Crystal record: CsRbPtI6 (F-43m)

CsRbPtI6 was derived from Cs2PtI6 (Fm-3m) by replacing 50% of the Cs by Rb in an ordered pattern.

GPAW relaxed the cell in PBEsol, with GPAW's PBE PAW data sets, plane waves to 500 eV, Gaussian smearing of 0.02 eV. That geometry also served for the hybrid HSE06@PBE (GPAW) and SCAN (VASP). A copy was also relaxed with the machine-learned potential PET-MAD-S 1.6.

Computing times, on virtual CPUs of a shared server
Method | k-points | One run
PBEsol (GPAW) | 4×4×4 | 2.7 min on 2 CPUs
SCAN (VASP) | 4×4×4 | not given
HSE06@PBE (GPAW) | 2×2×2 | 2.5 min on 2 CPUs
PET-MAD-S 1.6 | n/a | under 1 s on 1 CPU
One run is the wall time to compute the 9-atom cell from scratch, at fixed geometry with those k-points, plus any analysis of its bands, orbitals and charges, which differs between methods.

Spin-orbit coupling is left out of the properties listed below, though the crystal holds I and Pt. The formation energy's elemental references include the I2 molecule.

Band gap (eV): PBEsol gives 0.26, HSE06@PBE gives 1.02, SCAN gives 0.61
Formation energy (eV/atom): PBEsol gives −1.024, PET-MAD-S 1.6 gives −1.109
Volume per atom (Å³): PBEsol gives 39.26, PET-MAD-S 1.6 gives 41.42
Bulk modulus (GPa): PET-MAD-S 1.6 gives 10

The PBEsol gap is so narrow that the bands may be crossed or inverted. Local-orbital PBE in the program CP2K disagrees on the volume per atom, giving 44.71 Å³.

At 0 K, PET-MAD-S 1.6 finds no imaginary vibration in a supercell of 72 atoms.

data_CsRbPtI6
_symmetry_space_group_name_H-M 'F-43m'
_symmetry_Int_Tables_number 216
_cell_length_a 11.222
_cell_length_b 11.222
_cell_length_c 11.222
_cell_angle_alpha 90
_cell_angle_beta 90
_cell_angle_gamma 90
loop_
_atom_site_label
_atom_site_fract_x
_atom_site_fract_y
_atom_site_fract_z
I1 0 0 0.239
Rb1 0.25 0.25 0.75
Cs1 0.25 0.25 0.25
Pt1 0 0 0

Pt has 6 I at 2.68 Å.